Relaxed structures: Ga2S3

The amount of Ge in Ga2S3 was varied, by putting it in place of one Ga atom in cells of 40 and 10 atoms. In each cell the atoms and the lattice relaxed.

Ge substituting for Ga in Ga2S3 (I41md), 6.25% Ge, spin-polarized, relaxed in r2SCAN:
40
Lattice="6.7814 -6.8401 -0.0068 6.7814 6.8401 0.0068 -6.7814 0.0104 10.6064" pbc="T T T"
Ga 6.795 -5.267 -0.004
Ga 6.768 1.573 0.003
S 3.391 -3.459 1.392
S 3.391 3.485 1.37
S 6.821 -5.14 2.281
S 6.753 -1.755 2.278
S 6.741 1.7 2.288
S 6.81 5.085 2.285
Ga 5.218 -3.488 2.66
Ga 8.367 -3.413 2.657
Ga 5.196 3.427 2.664
Ga 8.345 3.352 2.667
S 3.391 0.237 3.924
S 10.172 0.03 3.992
S 1.66 -3.517 4.947
S 5.121 -3.517 4.947
S 1.692 3.506 4.949
S 5.089 3.506 4.949
Ge 3.391 -1.788 5.184
Ga 3.391 -5.027 5.309
Ga 3.391 1.944 5.315
Ga 3.391 5.071 5.288
S -0.001 0.015 6.657
S 6.782 0.015 6.657
S 3.391 -5.146 7.59
S 3.391 -1.681 7.553
S 3.391 1.708 7.594
S 3.391 5.163 7.574
Ga 1.809 0.016 7.947
Ga 4.973 0.016 7.947
Ga -4.971 0.004 7.951
Ga -1.811 0.004 7.951
S 0.005 -3.431 9.326
S -0.005 3.409 9.332
S -5.094 -0.013 10.231
S -1.687 -0.013 10.231
S 1.675 -0.008 10.232
S 5.106 -0.008 10.232
Ga -0.007 -1.605 10.602
Ga 0.007 5.235 10.609

Ge substituting for Ga in Ga2S3 (I41md), 6.25% Ge, spin-polarized, relaxed in PBEsol:
40
Lattice="6.7349 -6.7861 -0.0107 6.7349 6.7861 0.0107 -6.7349 0.0164 10.5683" pbc="T T T"
Ga 6.751 -5.227 -0.003
Ga 6.719 1.559 0.008
S 3.367 3.459 1.342
S 3.367 -3.443 1.359
S 6.776 -5.124 2.285
S 6.709 -1.726 2.276
S 6.694 1.662 2.295
S 6.761 5.06 2.286
Ga 5.18 -3.462 2.646
Ga 8.314 -3.393 2.646
Ga 8.29 3.324 2.656
Ga 5.156 3.393 2.657
S 3.367 0.231 3.89
S 10.102 0.045 3.953
S 1.63 -3.472 4.934
S 5.105 -3.472 4.934
S 1.662 3.482 4.943
S 5.073 3.482 4.943
Ge 3.367 -1.76 5.171
Ga 3.367 -4.977 5.29
Ga 3.367 1.928 5.3
Ga 3.367 5.042 5.267
S 0.001 0.03 6.611
S 6.734 0.03 6.611
S 3.367 -1.682 7.548
S 3.367 -5.077 7.572
S 3.367 1.72 7.58
S 3.367 5.11 7.554
Ga -4.94 0.011 7.922
Ga -1.795 0.011 7.922
Ga 1.794 0.021 7.923
Ga 4.941 0.021 7.923
S 0.012 -3.403 9.266
S -0.012 3.383 9.277
S -5.041 -0.014 10.203
S -1.694 -0.014 10.203
S 1.683 -0.002 10.209
S 5.052 -0.002 10.209
Ga -0.003 -1.594 10.562
Ga 0.003 5.193 10.572

Ge substituting for Ga in Ga2S3 (I41md), 25% Ge, relaxed in r2SCAN:
10
Lattice="-6.7663 0 0 0 6.8476 0.2385 -3.3832 -3.6101 -5.6579" pbc="T T T"
Ge -3.383 -2.022 -5.526
S -6.766 -0.14 -4.055
S -3.383 1.575 -3.239
S -3.383 -1.797 -3.037
Ga -4.954 -0.105 -2.769
Ga -1.812 -0.105 -2.769
S -6.766 3.471 -1.192
S -5.053 -0.044 -0.485
S -1.713 -0.044 -0.485
Ga -6.766 5.262 0.13

Ge substituting for Ga in Ga2S3 (I41md), 25% Ge, relaxed in PBEsol:
10
Lattice="-6.7217 0 0 0 6.7973 0.2553 -3.3608 -3.598 -5.643" pbc="T T T"
Ge -3.361 -2.036 -5.49
S -6.722 -0.141 -4.066
S -3.361 1.582 -3.213
S -3.361 -1.803 -3.02
Ga -4.927 -0.104 -2.76
Ga -1.795 -0.104 -2.76
S -6.722 3.435 -1.188
S -4.998 -0.05 -0.477
S -1.724 -0.05 -0.477
Ga -6.722 5.216 0.141
